Relaxed structures: GeN2

In GeN2, one Ge atom in 8 was replaced by P, Ga or As. All runs used one cell of 24 atoms, in which the atoms and the lattice relaxed.

P substituting for Ge in GeN2 (Pa-3), 1 in 8, relaxed in r2SCAN (VASP):
{"group": "R-3", "cell": {"a": 6.629, "c": 16.24}, "sites": [["Ge", "3b", 0, 0, 0.5], ["Ge", "9d", 0, 0.5, 0.5], ["Ge", "9e", 0, 0.5, 0], ["N", "6c", 0, 0, 0.2051], ["N", "6c", 0, 0, 0.2947], ["N", "18f", 0.0475, 0.7756, 0.0677], ["N", "18f", 0.0487, 0.774, 0.5686], ["P", "3a", 0, 0, 0]]}

P substituting for Ge in GeN2 (Pa-3), 1 in 8, relaxed in PBEsol (VASP):
{"group": "R-3", "cell": {"a": 6.629, "c": 16.243}, "sites": [["Ge", "3b", 0, 0, 0.5], ["Ge", "9d", 0, 0.5, 0.5], ["Ge", "9e", 0, 0.5, 0], ["N", "6c", 0, 0, 0.2057], ["N", "6c", 0, 0, 0.2943], ["N", "18f", 0.0487, 0.7775, 0.0676], ["N", "18f", 0.0499, 0.7744, 0.5688], ["P", "3a", 0, 0, 0]]}

P substituting for Ge in GeN2 (Pa-3), 1 in 8, relaxed in HSE06 (VASP):
{"group": "R-3", "cell": {"a": 6.59, "c": 16.136}, "sites": [["Ge", "3b", 0, 0, 0.5], ["Ge", "9d", 0, 0.5, 0.5], ["Ge", "9e", 0, 0.5, 0], ["N", "6c", 0, 0, 0.2053], ["N", "6c", 0, 0, 0.2946], ["N", "18f", 0.0479, 0.776, 0.0677], ["N", "18f", 0.0491, 0.774, 0.5687], ["P", "3a", 0, 0, 0]]}

P substituting for Ge in GeN2 (Pa-3), 1 in 8, relaxed in AM05 (SIESTA):
{"group": "R-3", "cell": {"a": 6.669, "c": 16.341}, "sites": [["Ge", "3b", 0, 0, 0.5], ["Ge", "9d", 0, 0.5, 0.5], ["Ge", "9e", 0, 0.5, 0], ["N", "6c", 0, 0, 0.2058], ["N", "6c", 0, 0, 0.2942], ["N", "18f", 0.0488, 0.7785, 0.0673], ["N", "18f", 0.0502, 0.7745, 0.5689], ["P", "3a", 0, 0, 0]]}

Ga substituting for Ge in GeN2 (Pa-3), 1 in 8, relaxed in r2SCAN (VASP):
{"group": "R-3", "cell": {"a": 6.646, "c": 16.257}, "sites": [["Ga", "3a", 0, 0, 0], ["Ge", "3b", 0, 0, 0.5], ["Ge", "9d", 0, 0.5, 0.5], ["Ge", "9e", 0, 0.5, 0], ["N", "6c", 0, 0, 0.2051], ["N", "6c", 0, 0, 0.2943], ["N", "18f", 0.0475, 0.7689, 0.0696], ["N", "18f", 0.0504, 0.777, 0.5684]]}

Ga substituting for Ge in GeN2 (Pa-3), 1 in 8, relaxed in PBEsol (VASP):
{"group": "R-3", "cell": {"a": 6.646, "c": 16.255}, "sites": [["Ga", "3a", 0, 0, 0], ["Ge", "3b", 0, 0, 0.5], ["Ge", "9d", 0, 0.5, 0.5], ["Ge", "9e", 0, 0.5, 0], ["N", "6c", 0, 0, 0.2056], ["N", "6c", 0, 0, 0.2939], ["N", "18f", 0.0486, 0.7698, 0.0696], ["N", "18f", 0.0514, 0.7776, 0.5685]]}

Ga substituting for Ge in GeN2 (Pa-3), 1 in 8, relaxed in HSE06 (VASP):
{"group": "R-3", "cell": {"a": 6.613, "c": 16.17}, "sites": [["Ga", "3a", 0, 0, 0], ["Ge", "3b", 0, 0, 0.5], ["Ge", "9d", 0, 0.5, 0.5], ["Ge", "9e", 0, 0.5, 0], ["N", "6c", 0, 0, 0.2054], ["N", "6c", 0, 0, 0.2941], ["N", "18f", 0.0479, 0.7685, 0.0698], ["N", "18f", 0.0509, 0.7774, 0.5684]]}

Ga substituting for Ge in GeN2 (Pa-3), 1 in 8, relaxed in AM05 (SIESTA):
{"group": "R-3", "cell": {"a": 6.684, "c": 16.345}, "sites": [["Ga", "3a", 0, 0, 0], ["Ge", "3b", 0, 0, 0.5], ["Ge", "9d", 0, 0.5, 0.5], ["Ge", "9e", 0, 0.5, 0], ["N", "6c", 0, 0, 0.2056], ["N", "6c", 0, 0, 0.2939], ["N", "18f", 0.0486, 0.7705, 0.0694], ["N", "18f", 0.0515, 0.7776, 0.5685]]}

As substituting for Ge in GeN2 (Pa-3), 1 in 8, relaxed in r2SCAN (VASP):
{"group": "R-3", "cell": {"a": 6.677, "c": 16.343}, "sites": [["As", "3a", 0, 0, 0], ["Ge", "3b", 0, 0, 0.5], ["Ge", "9d", 0, 0.5, 0.5], ["Ge", "9e", 0, 0.5, 0], ["N", "6c", 0, 0, 0.2048], ["N", "6c", 0, 0, 0.2944], ["N", "18f", 0.0477, 0.7656, 0.0704], ["N", "18f", 0.049, 0.7758, 0.5685]]}

As substituting for Ge in GeN2 (Pa-3), 1 in 8, relaxed in PBEsol (VASP):
{"group": "R-3", "cell": {"a": 6.679, "c": 16.348}, "sites": [["As", "3a", 0, 0, 0], ["Ge", "3b", 0, 0, 0.5], ["Ge", "9d", 0, 0.5, 0.5], ["Ge", "9e", 0, 0.5, 0], ["N", "6c", 0, 0, 0.2053], ["N", "6c", 0, 0, 0.2939], ["N", "18f", 0.0489, 0.7664, 0.0705], ["N", "18f", 0.0502, 0.7765, 0.5686]]}

As substituting for Ge in GeN2 (Pa-3), 1 in 8, relaxed in HSE06 (VASP):
{"group": "R-3", "cell": {"a": 6.637, "c": 16.242}, "sites": [["As", "3a", 0, 0, 0], ["Ge", "3b", 0, 0, 0.5], ["Ge", "9d", 0, 0.5, 0.5], ["Ge", "9e", 0, 0.5, 0], ["N", "6c", 0, 0, 0.205], ["N", "6c", 0, 0, 0.2942], ["N", "18f", 0.048, 0.7659, 0.0704], ["N", "18f", 0.0494, 0.7759, 0.5685]]}

As substituting for Ge in GeN2 (Pa-3), 1 in 8, relaxed in AM05 (SIESTA):
{"group": "R-3", "cell": {"a": 6.723, "c": 16.462}, "sites": [["As", "3a", 0, 0, 0], ["Ge", "3b", 0, 0, 0.5], ["Ge", "9d", 0, 0.5, 0.5], ["Ge", "9e", 0, 0.5, 0], ["N", "6c", 0, 0, 0.2054], ["N", "6c", 0, 0, 0.2938], ["N", "18f", 0.0491, 0.7663, 0.0706], ["N", "18f", 0.0503, 0.7766, 0.5686]]}
